Relaxed structures: Ti2MnIr2NiAl2

In Ti2MnIr2NiAl2, one Ir atom in 8 (site 1 of 2) was replaced by Ru, Pt or Au. All runs used one cell of 32 atoms, in which the atoms and the lattice relaxed.

Ti2MnIr2NiAl2 (P-4m2), relaxed in r2SCAN+SOC:
{"group": "P-4m2", "cell": {"a": 4.21, "c": 6.032}, "sites": [["Al", "2g", 0, 0.5, 0.751], ["Ir", "1b", 0.5, 0.5, 0], ["Ir", "1d", 0, 0, 0.5], ["Mn", "1a", 0, 0, 0], ["Ni", "1c", 0.5, 0.5, 0.5], ["Ti", "2g", 0, 0.5, 0.2419]]}

Ti2MnIr2NiAl2 (P-4m2), relaxed in HISS:
{"group": "P-4m2", "cell": {"a": 4.183, "c": 6.022}, "sites": [["Al", "2g", 0, 0.5, 0.7546], ["Ir", "1b", 0.5, 0.5, 0], ["Ir", "1d", 0, 0, 0.5], ["Mn", "1a", 0, 0, 0], ["Ni", "1c", 0.5, 0.5, 0.5], ["Ti", "2g", 0, 0.5, 0.2398]]}

Ru substituting for Ir (site 1 of 2) in Ti2MnIr2NiAl2 (P-4m2), 1 in 8, relaxed in r2SCAN:
{"group": "I-4m2", "cell": {"a": 8.435, "c": 12.003}, "sites": [["Al", "8i", 0, 0.249, 0.1235], ["Al", "8i", 0, 0.2504, 0.6246], ["Ir", "2b", 0, 0, 0.5], ["Ir", "4f", 0, 0.5, 0], ["Ir", "8h", 0.25, 0.25, 0.75], ["Mn", "8g", 0.2491, 0.2491, 0.5], ["Ni", "2c", 0, 0.5, 0.25], ["Ni", "2d", 0, 0.5, 0.75], ["Ni", "4e", 0, 0, 0.2496], ["Ru", "2a", 0, 0, 0], ["Ti", "8i", 0, 0.2479, 0.8805], ["Ti", "8i", 0, 0.2502, 0.379]]}

Ru substituting for Ir (site 1 of 2) in Ti2MnIr2NiAl2 (P-4m2), 1 in 8, relaxed in PBEsol:
{"group": "I-4m2", "cell": {"a": 8.402, "c": 11.95}, "sites": [["Al", "8i", 0, 0.2489, 0.1241], ["Al", "8i", 0, 0.2504, 0.6253], ["Ir", "2b", 0, 0, 0.5], ["Ir", "4f", 0, 0.5, 0], ["Ir", "8h", 0.25, 0.25, 0.25], ["Mn", "8g", 0.2491, 0.2491, 0.5], ["Ni", "2c", 0, 0.5, 0.25], ["Ni", "2d", 0, 0.5, 0.75], ["Ni", "4e", 0, 0, 0.2497], ["Ru", "2a", 0, 0, 0], ["Ti", "8i", 0, 0.2479, 0.8803], ["Ti", "8i", 0, 0.2501, 0.3788]]}

Ru substituting for Ir (site 1 of 2) in Ti2MnIr2NiAl2 (P-4m2), 1 in 8, relaxed in r2SCAN+SOC:
{"group": "I-4m2", "cell": {"a": 8.436, "c": 11.998}, "sites": [["Al", "8i", 0, 0.249, 0.1235], ["Al", "8i", 0, 0.2503, 0.6247], ["Ir", "2b", 0, 0, 0.5], ["Ir", "4f", 0, 0.5, 0], ["Ir", "8h", 0.2499, 0.2501, 0.75], ["Mn", "8g", 0.2491, 0.2491, 0.5], ["Ni", "2c", 0, 0.5, 0.25], ["Ni", "2d", 0, 0.5, 0.75], ["Ni", "4e", 0, 0, 0.2497], ["Ru", "2a", 0, 0, 0], ["Ti", "8i", 0, 0.248, 0.8804], ["Ti", "8i", 0, 0.2502, 0.3789]]}

Ru substituting for Ir (site 1 of 2) in Ti2MnIr2NiAl2 (P-4m2), 1 in 8, relaxed in HSE06:
{"group": "I-4m2", "cell": {"a": 8.411, "c": 11.997}, "sites": [["Al", "8i", 0, 0.2487, 0.122], ["Al", "8i", 0, 0.2503, 0.6234], ["Ir", "2b", 0, 0, 0.5], ["Ir", "4f", 0, 0.5, 0.5001], ["Ir", "8h", 0.2499, 0.2501, 0.75], ["Mn", "8g", 0.249, 0.249, 0.5], ["Ni", "2c", 0, 0.5, 0.25], ["Ni", "2d", 0, 0.5, 0.75], ["Ni", "4e", 0, 0, 0.2498], ["Ru", "2a", 0, 0, 0], ["Ti", "8i", 0, 0.2479, 0.8816], ["Ti", "8i", 0, 0.2503, 0.38]]}

Pt substituting for Ir (site 1 of 2) in Ti2MnIr2NiAl2 (P-4m2), 1 in 8, relaxed in r2SCAN:
{"group": "I-4m2", "cell": {"a": 8.415, "c": 12.115}, "sites": [["Al", "8i", 0, 0.2498, 0.624], ["Al", "8i", 0, 0.2512, 0.1258], ["Ir", "2b", 0, 0, 0.5], ["Ir", "4f", 0, 0.5, 0.5003], ["Ir", "8h", 0.2497, 0.2503, 0.25], ["Mn", "8g", 0.2489, 0.2489, 0], ["Ni", "2c", 0, 0.5, 0.25], ["Ni", "2d", 0, 0.5, 0.75], ["Ni", "4e", 0, 0, 0.254], ["Pt", "2a", 0, 0, 0], ["Ti", "8i", 0, 0.2503, 0.3793], ["Ti", "8i", 0, 0.2523, 0.877]]}

Pt substituting for Ir (site 1 of 2) in Ti2MnIr2NiAl2 (P-4m2), 1 in 8, relaxed in PBEsol:
{"group": "I-4m2", "cell": {"a": 8.378, "c": 12.071}, "sites": [["Al", "8i", 0, 0.2499, 0.6247], ["Al", "8i", 0, 0.2512, 0.1264], ["Ir", "2b", 0, 0, 0.5], ["Ir", "4f", 0, 0.5, 0.5003], ["Ir", "8h", 0.2498, 0.2502, 0.25], ["Mn", "8g", 0.249, 0.249, 0], ["Ni", "2c", 0, 0.5, 0.25], ["Ni", "2d", 0, 0.5, 0.75], ["Ni", "4e", 0, 0, 0.2537], ["Pt", "2a", 0, 0, 0], ["Ti", "8i", 0, 0.2503, 0.3792], ["Ti", "8i", 0, 0.2522, 0.8771]]}

Pt substituting for Ir (site 1 of 2) in Ti2MnIr2NiAl2 (P-4m2), 1 in 8, relaxed in r2SCAN+SOC:
{"group": "I-4m2", "cell": {"a": 8.413, "c": 12.115}, "sites": [["Al", "8i", 0, 0.2498, 0.624], ["Al", "8i", 0, 0.2512, 0.1258], ["Ir", "2b", 0, 0, 0.5], ["Ir", "4f", 0, 0.5, 0.5003], ["Ir", "8h", 0.2497, 0.2503, 0.25], ["Mn", "8g", 0.2489, 0.2489, 0], ["Ni", "2c", 0, 0.5, 0.25], ["Ni", "2d", 0, 0.5, 0.75], ["Ni", "4e", 0, 0, 0.254], ["Pt", "2a", 0, 0, 0], ["Ti", "8i", 0, 0.2503, 0.3792], ["Ti", "8i", 0, 0.2522, 0.877]]}

Pt substituting for Ir (site 1 of 2) in Ti2MnIr2NiAl2 (P-4m2), 1 in 8, relaxed in HSE06:
{"group": "I-4m2", "cell": {"a": 8.384, "c": 12.136}, "sites": [["Al", "8i", 0, 0.2497, 0.6227], ["Al", "8i", 0, 0.2511, 0.1247], ["Ir", "2b", 0, 0, 0.5], ["Ir", "4f", 0, 0.5, 0.5003], ["Ir", "8h", 0.2495, 0.2505, 0.25], ["Mn", "8g", 0.2486, 0.2486, 0], ["Ni", "2c", 0, 0.5, 0.25], ["Ni", "2d", 0, 0.5, 0.75], ["Ni", "4e", 0, 0, 0.2558], ["Pt", "2a", 0, 0, 0], ["Ti", "8i", 0, 0.2503, 0.3802], ["Ti", "8i", 0, 0.2526, 0.8777]]}

Au substituting for Ir (site 1 of 2) in Ti2MnIr2NiAl2 (P-4m2), 1 in 8, relaxed in r2SCAN:
{"group": "I-4m2", "cell": {"a": 8.426, "c": 12.153}, "sites": [["Al", "8i", 0, 0.2492, 0.6235], ["Al", "8i", 0, 0.2536, 0.1274], ["Au", "2a", 0, 0, 0], ["Ir", "2b", 0, 0, 0.5], ["Ir", "4f", 0, 0.5, 0.5005], ["Ir", "8h", 0.2494, 0.2506, 0.25], ["Mn", "8g", 0.248, 0.248, 0], ["Ni", "2c", 0, 0.5, 0.25], ["Ni", "2d", 0, 0.5, 0.75], ["Ni", "4e", 0, 0, 0.2564], ["Ti", "8i", 0, 0.2505, 0.3794], ["Ti", "8i", 0, 0.2555, 0.8745]]}

Au substituting for Ir (site 1 of 2) in Ti2MnIr2NiAl2 (P-4m2), 1 in 8, relaxed in PBEsol:
{"group": "I-4m2", "cell": {"a": 8.389, "c": 12.108}, "sites": [["Al", "8i", 0, 0.2493, 0.6242], ["Al", "8i", 0, 0.2534, 0.128], ["Au", "2a", 0, 0, 0], ["Ir", "2b", 0, 0, 0.5], ["Ir", "4f", 0, 0.5, 0.5004], ["Ir", "8h", 0.2496, 0.2504, 0.25], ["Mn", "8g", 0.2482, 0.2482, 0], ["Ni", "2c", 0, 0.5, 0.25], ["Ni", "2d", 0, 0.5, 0.75], ["Ni", "4e", 0, 0, 0.2558], ["Ti", "8i", 0, 0.2505, 0.3794], ["Ti", "8i", 0, 0.2554, 0.8747]]}

Au substituting for Ir (site 1 of 2) in Ti2MnIr2NiAl2 (P-4m2), 1 in 8, relaxed in r2SCAN+SOC:
{"group": "I-4m2", "cell": {"a": 8.425, "c": 12.149}, "sites": [["Al", "8i", 0, 0.2493, 0.6235], ["Al", "8i", 0, 0.2534, 0.1274], ["Au", "2a", 0, 0, 0], ["Ir", "2b", 0, 0, 0.5], ["Ir", "4f", 0, 0.5, 0.5005], ["Ir", "8h", 0.2494, 0.2506, 0.25], ["Mn", "8g", 0.248, 0.248, 0], ["Ni", "2c", 0, 0.5, 0.25], ["Ni", "2d", 0, 0.5, 0.75], ["Ni", "4e", 0, 0, 0.2565], ["Ti", "8i", 0, 0.2505, 0.3794], ["Ti", "8i", 0, 0.2554, 0.8745]]}

Au substituting for Ir (site 1 of 2) in Ti2MnIr2NiAl2 (P-4m2), 1 in 8, relaxed in HSE06:
{"group": "I-4m2", "cell": {"a": 8.405, "c": 12.148}, "sites": [["Al", "8i", 0, 0.249, 0.6224], ["Al", "8i", 0, 0.254, 0.1266], ["Au", "2a", 0, 0, 0], ["Ir", "2b", 0, 0, 0.5], ["Ir", "4f", 0, 0.5, 0.5007], ["Ir", "8h", 0.2491, 0.2509, 0.25], ["Mn", "8g", 0.2477, 0.2477, 0], ["Ni", "2c", 0, 0.5, 0.25], ["Ni", "2d", 0, 0.5, 0.75], ["Ni", "4e", 0, 0, 0.2572], ["Ti", "8i", 0, 0.2505, 0.3802], ["Ti", "8i", 0, 0.2565, 0.8747]]}

Au substituting for Ir (site 1 of 2) in Ti2MnIr2NiAl2 (P-4m2), 1 in 8, relaxed in HISS:
{"group": "I-4m2", "cell": {"a": 8.38, "c": 12.121}, "sites": [["Al", "8i", 0, 0.2489, 0.622], ["Al", "8i", 0, 0.2544, 0.1263], ["Au", "2a", 0, 0, 0], ["Ir", "2b", 0, 0, 0.5], ["Ir", "4f", 0, 0.5, 0.5006], ["Ir", "8h", 0.2491, 0.2509, 0.25], ["Mn", "8g", 0.2477, 0.2477, 0], ["Ni", "2c", 0, 0.5, 0.25], ["Ni", "2d", 0, 0.5, 0.75], ["Ni", "4e", 0, 0, 0.2575], ["Ti", "8i", 0, 0.2504, 0.3802], ["Ti", "8i", 0, 0.257, 0.8747]]}
